Trigonal GePb4C5 from first principles

This crystal was modelled from GeSi4C5 (R3m; itself made from Si by substitution) by replacing Si by Pb.

VASP relaxed the cell in rev-vdW-DF2, with PBE PAW potentials (C, Ge_d, Pb_d), a 520 eV cutoff, Gaussian smearing of 0.1 eV.

Computing times, on virtual CPUs of a shared server
Method | k-points | One run
rev-vdW-DF2 (VASP) | 12×12×12 | 3.4 min on 12 CPUs
r2SCAN+rVV10 (VASP) | 12×12×12 | 12 min on 12 CPUs
One run is the wall time to compute the 10-atom cell from scratch, at fixed geometry with those k-points, plus any analysis of its bands, orbitals and charges, which differs between methods.

An atom moved by 0.8 Å as the cell relaxed, so its bonds may not be those that it was built with. A machine-learned potential finds that this structure, once disturbed, distorts and gains at least 629 meV per atom. The density of states is a broadened average over interpolated bands, and can be 20% or more from the value at the Fermi level itself. The formation energy's elemental references include diamond-cubic C.

Property | rev-vdW-DF2
Formation energy (eV/atom) | 1.264
Volume per atom (Å³) | 16.86
Density of states at E_F (states/eV per atom) | 0.45

It has no band gap in rev-vdW-DF2, and the states at the Fermi level are mainly Pb p and C p.

In rev-vdW-DF2 it is unstable against its elements.

The crystal is trigonal (R3m). Its primitive cell in JSON:
{"lattice_angstrom": [[-1.4821, 2.567, 0.0], [1.4821, 2.567, 0.0], [-1.4821, -0.8557, -22.1608]], "species": ["C", "C", "C", "C", "C", "Pb", "Pb", "Pb", "Pb", "Ge"], "fractional": [[0.9345, 0.131, 0.1965], [0.5718, 0.8563, 0.2845], [0.9131, 0.1738, 0.2608], [0.3454, 0.3092, 0.9638], [0.6791, 0.6418, 0.9627], [0.2948, 0.4103, 0.1155], [0.1482, 0.7037, 0.5555], [0.5351, 0.9298, 0.3946], [0.7256, 0.5488, 0.8231], [0.1023, 0.7953, 0.693]]}